Relaxed structures: NaOsO3

Films of NaOsO3 with (100) faces were cut to different thicknesses. Each has the bulk's composition, and bare surfaces. The in-plane lattice was held at the bulk's, and all atoms relaxed.

The (100) surface of NaOsO3 (Pnma), 5.4 Å film, relaxed in r2SCAN:
20
Lattice="7.5365 0 0 0 5.3121 0 0 0 17.9807" pbc="T T F"
O 0 3.965 6.359
O 3.768 3.965 6.359
Na 1.884 0.08 7.176
Na 5.652 0.08 7.176
Os 0 2.834 7.707
O 1.884 2.778 7.709
Os 3.768 2.834 7.707
O 5.652 2.778 7.709
O 0 0.967 8.443
O 3.768 0.967 8.443
O 0 3.623 9.537
O 3.768 3.623 9.537
O 1.884 0.122 10.272
O 5.652 0.122 10.272
Os 0 0.178 10.274
Os 3.768 0.178 10.274
Na 1.884 2.736 10.805
Na 5.652 2.736 10.805
O 0 1.309 11.622
O 3.768 1.309 11.622

The (100) surface of NaOsO3 (Pnma), 5.4 Å film, relaxed in PBEsol:
20
Lattice="7.5332 0 0 0 5.313 0 0 0 17.9807" pbc="T T F"
O 0 3.961 6.361
O 3.767 3.961 6.361
Na 1.883 0.073 7.134
Na 5.65 0.073 7.134
Os 0 2.834 7.723
O 1.883 2.782 7.717
Os 3.767 2.834 7.723
O 5.65 2.782 7.717
O 0 0.976 8.432
O 3.767 0.976 8.432
O 0 3.632 9.548
O 3.767 3.632 9.548
O 1.883 0.125 10.264
O 5.65 0.126 10.264
Os 0 0.178 10.257
Os 3.767 0.178 10.257
Na 1.883 2.73 10.847
Na 5.65 2.73 10.847
O 0 1.304 11.62
O 3.766 1.304 11.62

The (100) surface of NaOsO3 (Pnma), 8.0 Å film, relaxed in r2SCAN:
30
Lattice="7.5365 0 0 0 5.3121 0 0 0 20.6601" pbc="T T F"
O 0.187 4.13 6.596
O 3.581 4.13 6.596
O 5.652 2.578 7.262
Na 5.652 0.033 7.367
Na 1.884 0.106 7.506
Os 3.792 2.78 7.724
Os 7.512 2.78 7.724
O 1.884 2.517 7.847
O 3.954 1.153 8.802
O 7.35 1.153 8.802
O 4.268 3.743 9.312
O 7.036 3.743 9.312
O 1.884 5.031 9.811
Na 1.884 2.816 10.176
Os 0 0 10.33
Os 3.768 0 10.33
Na 5.652 2.496 10.484
O 5.652 0.282 10.849
O 0.5 1.569 11.348
O 3.268 1.569 11.348
O 0.186 4.159 11.859
O 3.582 4.159 11.859
O 5.652 2.795 12.813
Os 0.024 2.532 12.936
Os 3.744 2.532 12.936
Na 5.652 5.206 13.154
Na 1.884 5.28 13.293
O 1.884 2.735 13.398
O 3.956 1.182 14.064
O 7.349 1.182 14.064

The (100) surface of NaOsO3 (Pnma), 8.0 Å film, relaxed in PBEsol:
30
Lattice="7.5332 0 0 0 5.313 0 0 0 20.6601" pbc="T T F"
O 0.119 4.14 6.583
O 3.648 4.14 6.583
Na 5.65 0.031 7.306
O 5.65 2.526 7.3
Na 1.883 0.067 7.469
Os 3.789 2.771 7.716
Os 7.511 2.771 7.716
O 1.883 2.583 7.792
O 3.894 1.164 8.817
O 7.406 1.164 8.817
O 4.269 3.766 9.293
O 7.031 3.766 9.293
O 1.883 4.993 9.84
Na 1.883 2.772 10.159
Os 0 0 10.33
Os 3.767 0 10.33
Na 5.65 2.541 10.501
O 5.65 0.32 10.82
O 0.502 1.547 11.367
O 3.264 1.547 11.367
O 0.127 4.149 11.843
O 3.64 4.149 11.843
Os 0.022 2.542 12.944
Os 3.744 2.542 12.944
O 5.65 2.73 12.868
Na 5.65 5.246 13.191
O 1.883 2.787 13.36
Na 1.883 5.282 13.354
O 3.886 1.173 14.077
O 7.414 1.173 14.077
